Relaxed structures: Ca2CoWO6

One point defect at a time was put into Ca2CoWO6: O vacancy (site 1 of 3); Co vacancy; W vacancy. The perfect cell has 40 atoms. Its lattice was held, and the atoms relaxed.

Ca2CoWO6 (P21/c), spin-polarized, relaxed in r2SCAN:
{"group": "P2_1/c", "cell": {"a": 5.391, "b": 5.572, "c": 9.367, "beta": 124.81}, "sites": [["Ca", "4e", 0.234, 0.0552, 0.7475], ["Co", "2a", 0, 0, 0], ["O", "4e", 0.168, 0.1943, 0.4559], ["O", "4e", 0.2593, 0.7167, 0.4487], ["O", "4e", 0.3514, 0.0295, 0.2593], ["W", "2d", 0.5, 0, 0.5]]}

Ca2CoWO6 (P21/c), spin-polarized, relaxed in PBEsol:
{"group": "P2_1/c", "cell": {"a": 5.364, "b": 5.546, "c": 9.26, "beta": 124.92}, "sites": [["Ca", "4e", 0.2337, 0.0558, 0.7474], ["Co", "2a", 0, 0, 0], ["O", "4e", 0.1658, 0.1952, 0.456], ["O", "4e", 0.2605, 0.7144, 0.4513], ["O", "4e", 0.3443, 0.0262, 0.2547], ["W", "2d", 0.5, 0, 0.5]]}

A neutral O vacancy (site 1 of 3) in Ca2CoWO6 (P21/c), 40-atom cell, spin-polarized, relaxed in r2SCAN:
39
Lattice="5.3914 5.572 0.0038 -5.3914 5.572 -0.0038 -5.3524 0 7.6877" pbc="T T T"
W -2.555 8.291 0.036
O -1.122 1.72 0.319
O -1.655 4.376 0.366
O 3.571 4.417 0.371
O -1.071 7.293 0.368
O -3.137 2.643 1.847
O -3.267 8.205 1.779
O 0.514 5.361 1.949
Ca -0.148 3.06 1.985
O -4.931 5.419 1.996
Ca -2.656 5.822 1.991
Ca 2.778 5.907 1.974
Ca 0.026 8.684 1.982
O -1.018 7.146 3.409
O -1.54 4.492 3.52
O -1.554 10.066 3.521
O -1.018 1.585 3.555
W 0.031 5.572 3.814
Co -2.683 8.362 3.812
Co -2.683 2.795 3.874
W -5.385 5.562 3.867
O -3.815 1.081 4.138
O -4.367 3.971 4.226
O -3.815 6.644 4.162
O -4.352 9.549 4.212
Ca -8.151 5.243 5.72
Ca -2.67 5.333 5.722
O -5.823 5.684 5.747
O -0.427 5.75 5.675
Ca -5.249 8.041 5.748
Ca -5.3 2.465 5.765
O -2.185 8.499 5.825
O -2.244 3.02 5.879
O -9.089 6.878 7.241
O -3.681 6.761 7.305
O -4.22 9.449 7.355
Co -5.351 0.025 7.678
Co -5.281 5.479 7.681
W -2.654 8.357 7.676

A neutral O vacancy (site 1 of 3) in Ca2CoWO6 (P21/c), 40-atom cell, spin-polarized, relaxed in PBEsol:
39
Lattice="5.3645 5.5464 0.0109 -5.3645 5.5464 -0.0109 -5.3155 0 7.5825" pbc="T T T"
Co 0.058 5.473 0.005
W -2.532 8.251 0.033
O -1.092 1.711 0.314
O -1.622 4.364 0.341
O 3.571 4.41 0.361
O -1.053 7.252 0.352
O -3.103 2.647 1.848
O -3.253 8.184 1.774
O 0.512 5.328 1.894
O -4.909 5.406 1.938
Ca 2.761 5.875 1.941
Ca -0.148 3.037 1.972
Ca -2.65 5.801 1.961
Ca 0.034 8.652 1.958
O -1.014 7.121 3.369
O -1.028 1.586 3.534
O -1.539 4.467 3.466
O -1.555 10.011 3.477
Co -2.674 2.78 3.818
W -5.359 5.538 3.816
W 0.038 5.543 3.759
Co -2.659 8.326 3.76
O -3.778 1.08 4.073
O -3.787 6.626 4.102
O -4.331 3.94 4.154
O -4.32 9.494 4.155
Ca -8.103 5.215 5.638
Ca -2.642 5.319 5.647
O -0.412 5.717 5.628
Ca -5.274 2.446 5.674
O -5.769 5.631 5.699
Ca -5.219 8.004 5.672
O -2.181 8.434 5.718
O -2.245 3.017 5.773
O -9.048 6.842 7.142
O -3.662 6.713 7.235
O -4.198 9.414 7.258
Co -5.309 0.026 7.568
W -2.626 8.318 7.574

A neutral Co vacancy in Ca2CoWO6 (P21/c), 40-atom cell, spin-polarized, relaxed in r2SCAN:
{"group": "P-1", "cell": {"a": 7.753, "b": 7.753, "c": 9.367, "alpha": 113.39, "beta": 113.39, "gamma": 91.89}, "sites": [["Ca", "2i", 0.1528, 0.6043, 0.2635], ["Ca", "2i", 0.1865, 0.1034, 0.2769], ["Ca", "2i", 0.3483, 0.3923, 0.7509], ["Ca", "2i", 0.3578, 0.9172, 0.748], ["Co", "1g", 0, 0.5, 0.5], ["Co", "2i", 0.2508, 0.251, 0.0026], ["O", "2i", 0.0213, 0.2369, 0.0672], ["O", "2i", 0.033, 0.741, 0.4618], ["O", "2i", 0.0852, 0.0716, 0.7469], ["O", "2i", 0.1774, 0.6493, 0.7391], ["O", "2i", 0.1779, 0.4776, 0.9403], ["O", "2i", 0.2379, 0.4256, 0.4592], ["O", "2i", 0.2563, 0.0756, 0.5489], ["O", "2i", 0.2998, 0.8219, 0.2197], ["O", "2i", 0.3128, 0.0084, 0.0359], ["O", "2i", 0.4024, 0.4409, 0.2537], ["O", "2i", 0.4734, 0.7534, 0.5551], ["O", "2i", 0.4934, 0.2765, 0.9655], ["W", "1b", 0, 0, 0.5], ["W", "1h", 0.5, 0.5, 0.5], ["W", "2i", 0.2394, 0.7458, 0.9926]]}

A neutral Co vacancy in Ca2CoWO6 (P21/c), 40-atom cell, spin-polarized, relaxed in PBEsol (doubtful):
{"group": "P-1", "cell": {"a": 7.716, "b": 7.716, "c": 9.26, "alpha": 113.45, "beta": 113.45, "gamma": 91.91}, "sites": [["Ca", "2i", 0.1477, 0.6028, 0.2608], ["Ca", "2i", 0.1805, 0.1035, 0.2734], ["Ca", "2i", 0.3461, 0.3932, 0.7495], ["Ca", "2i", 0.3575, 0.9174, 0.7497], ["Co", "1g", 0, 0.5, 0.5], ["Co", "2i", 0.246, 0.2537, 0.0037], ["O", "2i", 0.0257, 0.2374, 0.0676], ["O", "2i", 0.0314, 0.7337, 0.466], ["O", "2i", 0.0838, 0.0759, 0.7466], ["O", "2i", 0.174, 0.6491, 0.7394], ["O", "2i", 0.1795, 0.4761, 0.9419], ["O", "2i", 0.2302, 0.4323, 0.4627], ["O", "2i", 0.2578, 0.0733, 0.5488], ["O", "2i", 0.2939, 0.8233, 0.2203], ["O", "2i", 0.3134, 0.0107, 0.0349], ["O", "2i", 0.4009, 0.4475, 0.2555], ["O", "2i", 0.4829, 0.7576, 0.562], ["O", "2i", 0.4915, 0.2754, 0.9638], ["W", "1b", 0, 0, 0.5], ["W", "1h", 0.5, 0.5, 0.5], ["W", "2i", 0.2417, 0.7467, 0.9912]]}

A neutral W vacancy in Ca2CoWO6 (P21/c), 40-atom cell, spin-polarized, relaxed in r2SCAN:
{"group": "P-1", "cell": {"a": 7.753, "b": 7.753, "c": 9.367, "alpha": 113.39, "beta": 113.39, "gamma": 91.89}, "sites": [["Ca", "2i", 0.0972, 0.1399, 0.7466], ["Ca", "2i", 0.1207, 0.6793, 0.7576], ["Ca", "2i", 0.402, 0.8576, 0.2326], ["Ca", "2i", 0.4165, 0.3283, 0.2287], ["Co", "1a", 0, 0, 0], ["Co", "1e", 0.5, 0.5, 0], ["Co", "2i", 0.2479, 0.7489, 0.4937], ["O", "2i", 0.0017, 0.82, 0.5339], ["O", "2i", 0.0617, 0.5914, 0.2433], ["O", "2i", 0.0741, 0.7599, 0.0403], ["O", "2i", 0.1662, 0.1883, 0.2578], ["O", "2i", 0.1944, 0.0236, 0.9591], ["O", "2i", 0.2199, 0.5052, 0.5427], ["O", "2i", 0.2573, 0.4678, 0.0445], ["O", "2i", 0.2735, 0.9857, 0.4404], ["O", "2i", 0.3458, 0.3068, 0.7432], ["O", "2i", 0.3932, 0.8857, 0.7182], ["O", "2i", 0.4291, 0.6865, 0.9538], ["O", "2i", 0.4803, 0.6702, 0.4442], ["W", "1c", 0, 0.5, 0], ["W", "2i", 0.2589, 0.2518, 0.5011]]}

A neutral W vacancy in Ca2CoWO6 (P21/c), 40-atom cell, spin-polarized, relaxed in PBEsol (doubtful):
{"group": "P-1", "cell": {"a": 7.716, "b": 7.716, "c": 9.26, "alpha": 113.45, "beta": 113.45, "gamma": 91.91}, "sites": [["Ca", "2i", 0.0997, 0.1397, 0.7478], ["Ca", "2i", 0.129, 0.6884, 0.7628], ["Ca", "2i", 0.4043, 0.8592, 0.2346], ["Ca", "2i", 0.417, 0.3251, 0.2261], ["Co", "1a", 0, 0, 0], ["Co", "1e", 0.5, 0.5, 0], ["Co", "2i", 0.2405, 0.7441, 0.4882], ["O", "2i", 0.0049, 0.816, 0.5346], ["O", "2i", 0.0656, 0.5927, 0.2487], ["O", "2i", 0.0766, 0.7606, 0.0412], ["O", "2i", 0.1641, 0.1852, 0.2552], ["O", "2i", 0.2, 0.0269, 0.9607], ["O", "2i", 0.226, 0.5102, 0.5442], ["O", "2i", 0.2565, 0.4654, 0.0427], ["O", "2i", 0.2697, 0.9831, 0.4434], ["O", "2i", 0.3473, 0.3115, 0.7448], ["O", "2i", 0.3841, 0.882, 0.7114], ["O", "2i", 0.4303, 0.6934, 0.9574], ["O", "2i", 0.4777, 0.6775, 0.4492], ["W", "1c", 0, 0.5, 0], ["W", "2i", 0.2593, 0.253, 0.5006]]}
